Relaxed structures: Sc4In2AlN7

A uniaxial stress strained Sc4In2AlN7 along [0001]. Positive strain is tensile. The atoms and the rest of the lattice relaxed, so that the only stress is the imposed one.

Sc4In2AlN7 (R3m), -1.5% uniaxial strain along [0001], relaxed in PBE (VASP):
{"group": "R3m", "cell": {"a": 3.212, "c": 53.705}, "sites": [["Al", "3a", 0, 0, 0.5704], ["In", "3a", 0, 0, 0.2838], ["In", "3a", 0, 0, 0.4293], ["N", "3a", 0, 0, 0.0702], ["N", "3a", 0, 0, 0.2163], ["N", "3a", 0, 0, 0.3564], ["N", "3a", 0, 0, 0.5019], ["N", "3a", 0, 0, 0.6426], ["N", "3a", 0, 0, 0.7881], ["N", "3a", 0, 0, 0.9239], ["Sc", "3a", 0, 0, 0.1446], ["Sc", "3a", 0, 0, 0.7139], ["Sc", "3a", 0, 0, 0.8593], ["Sc", "3a", 0, 0, 0.9991]]}

Sc4In2AlN7 (R3m), -0.75% uniaxial strain along [0001], relaxed in PBE (VASP):
{"group": "R3m", "cell": {"a": 3.208, "c": 54.114}, "sites": [["Al", "3a", 0, 0, 0.4296], ["In", "3a", 0, 0, 0.5707], ["In", "3a", 0, 0, 0.7162], ["N", "3a", 0, 0, 0.0761], ["N", "3a", 0, 0, 0.2119], ["N", "3a", 0, 0, 0.3574], ["N", "3a", 0, 0, 0.4981], ["N", "3a", 0, 0, 0.6436], ["N", "3a", 0, 0, 0.7837], ["N", "3a", 0, 0, 0.9298], ["Sc", "3a", 0, 0, 0.0008], ["Sc", "3a", 0, 0, 0.1407], ["Sc", "3a", 0, 0, 0.2861], ["Sc", "3a", 0, 0, 0.8554]]}

Sc4In2AlN7 (R3m), +0.75% uniaxial strain along [0001], relaxed in PBE (VASP):
{"group": "R3m", "cell": {"a": 3.199, "c": 54.932}, "sites": [["Al", "3a", 0, 0, 0.5704], ["In", "3a", 0, 0, 0.2838], ["In", "3a", 0, 0, 0.4293], ["N", "3a", 0, 0, 0.0702], ["N", "3a", 0, 0, 0.2163], ["N", "3a", 0, 0, 0.3564], ["N", "3a", 0, 0, 0.5019], ["N", "3a", 0, 0, 0.6427], ["N", "3a", 0, 0, 0.7882], ["N", "3a", 0, 0, 0.9239], ["Sc", "3a", 0, 0, 0.1447], ["Sc", "3a", 0, 0, 0.7139], ["Sc", "3a", 0, 0, 0.8593], ["Sc", "3a", 0, 0, 0.9992]]}

Sc4In2AlN7 (R3m), +1.5% uniaxial strain along [0001], relaxed in PBE (VASP):
{"group": "R3m", "cell": {"a": 3.195, "c": 55.341}, "sites": [["Al", "3a", 0, 0, 0.4296], ["In", "3a", 0, 0, 0.5707], ["In", "3a", 0, 0, 0.7162], ["N", "3a", 0, 0, 0.0762], ["N", "3a", 0, 0, 0.2118], ["N", "3a", 0, 0, 0.3573], ["N", "3a", 0, 0, 0.4981], ["N", "3a", 0, 0, 0.6436], ["N", "3a", 0, 0, 0.7837], ["N", "3a", 0, 0, 0.9298], ["Sc", "3a", 0, 0, 0.0008], ["Sc", "3a", 0, 0, 0.1407], ["Sc", "3a", 0, 0, 0.2862], ["Sc", "3a", 0, 0, 0.8553]]}

Sc4In2AlN7 (R3m), +1.5% uniaxial strain along [0001], other dimensions held, relaxed in PBE (VASP):
{"group": "R3m", "cell": {"a": 3.203, "c": 55.341}, "sites": [["Al", "3a", 0, 0, 0.5704], ["In", "3a", 0, 0, 0.2838], ["In", "3a", 0, 0, 0.4293], ["N", "3a", 0, 0, 0.0702], ["N", "3a", 0, 0, 0.2163], ["N", "3a", 0, 0, 0.3564], ["N", "3a", 0, 0, 0.5019], ["N", "3a", 0, 0, 0.6427], ["N", "3a", 0, 0, 0.7882], ["N", "3a", 0, 0, 0.9239], ["Sc", "3a", 0, 0, 0.1447], ["Sc", "3a", 0, 0, 0.7139], ["Sc", "3a", 0, 0, 0.8593], ["Sc", "3a", 0, 0, 0.9992]]}
